Relaxed structures: Ti2Cd

Biaxial strain was applied to Ti2Cd in the (001) plane. Positive strain is tensile. The atoms and the rest of the lattice relaxed, so that the only stress is the imposed one.

Ti2Cd (I4/mmm), relaxed in vdW-DF-C09 (SIESTA):
{"group": "I4/mmm", "cell": {"a": 2.824, "c": 13.299}, "sites": [["Cd", "2a", 0, 0, 0], ["Ti", "4e", 0, 0, 0.3236]]}

Ti2Cd (I4/mmm), -0.8% biaxial strain in the (001) plane, relaxed in PBEsol (our DFT code):
{"group": "I4/mmm", "cell": {"a": 2.794, "c": 13.422}, "sites": [["Cd", "2a", 0, 0, 0], ["Ti", "4e", 0, 0, 0.3233]]}

Ti2Cd (I4/mmm), -0.8% biaxial strain in the (001) plane, relaxed in r2SCAN (our DFT code):
{"group": "I4/mmm", "cell": {"a": 2.816, "c": 13.611}, "sites": [["Cd", "2a", 0, 0, 0], ["Ti", "4e", 0, 0, 0.3227]]}

Ti2Cd (I4/mmm), -0.8% biaxial strain in the (001) plane, relaxed in vdW-DF-C09 (SIESTA):
{"group": "I4/mmm", "cell": {"a": 2.801, "c": 13.402}, "sites": [["Cd", "2a", 0, 0, 0], ["Ti", "4e", 0, 0, 0.3236]]}

Ti2Cd (I4/mmm), +0.8% biaxial strain in the (001) plane, relaxed in PBEsol (our DFT code):
{"group": "I4/mmm", "cell": {"a": 2.839, "c": 13.205}, "sites": [["Cd", "2a", 0, 0, 0], ["Ti", "4e", 0, 0, 0.3235]]}

Ti2Cd (I4/mmm), +0.8% biaxial strain in the (001) plane, relaxed in r2SCAN (our DFT code):
{"group": "I4/mmm", "cell": {"a": 2.861, "c": 13.442}, "sites": [["Cd", "2a", 0, 0, 0], ["Ti", "4e", 0, 0, 0.3227]]}

Ti2Cd (I4/mmm), +0.8% biaxial strain in the (001) plane, relaxed in vdW-DF-C09 (SIESTA):
{"group": "I4/mmm", "cell": {"a": 2.846, "c": 13.179}, "sites": [["Cd", "2a", 0, 0, 0], ["Ti", "4e", 0, 0, 0.3237]]}

Ti2Cd (I4/mmm), +1.6% biaxial strain in the (001) plane, relaxed in PBEsol (our DFT code):
{"group": "I4/mmm", "cell": {"a": 2.862, "c": 13.081}, "sites": [["Cd", "2a", 0, 0, 0], ["Ti", "4e", 0, 0, 0.3237]]}

Ti2Cd (I4/mmm), +1.6% biaxial strain in the (001) plane, relaxed in r2SCAN (our DFT code):
{"group": "I4/mmm", "cell": {"a": 2.884, "c": 13.334}, "sites": [["Cd", "2a", 0, 0, 0], ["Ti", "4e", 0, 0, 0.3228]]}

Ti2Cd (I4/mmm), +1.6% biaxial strain in the (001) plane, relaxed in vdW-DF-C09 (SIESTA):
{"group": "I4/mmm", "cell": {"a": 2.869, "c": 13.053}, "sites": [["Cd", "2a", 0, 0, 0], ["Ti", "4e", 0, 0, 0.3239]]}

Ti2Cd (I4/mmm), +1.6% biaxial strain in the (001) plane, other dimensions held, relaxed in PBEsol (our DFT code):
{"group": "I4/mmm", "cell": {"a": 2.862, "c": 13.321}, "sites": [["Cd", "2a", 0, 0, 0], ["Ti", "4e", 0, 0, 0.3229]]}

Ti2Cd (I4/mmm), +1.6% biaxial strain in the (001) plane, other dimensions held, relaxed in r2SCAN (our DFT code):
{"group": "I4/mmm", "cell": {"a": 2.884, "c": 13.53}, "sites": [["Cd", "2a", 0, 0, 0], ["Ti", "4e", 0, 0, 0.3222]]}

Ti2Cd (I4/mmm), +1.6% biaxial strain in the (001) plane, other dimensions held, relaxed in vdW-DF-C09 (SIESTA):
{"group": "I4/mmm", "cell": {"a": 2.869, "c": 13.299}, "sites": [["Cd", "2a", 0, 0, 0], ["Ti", "4e", 0, 0, 0.3231]]}
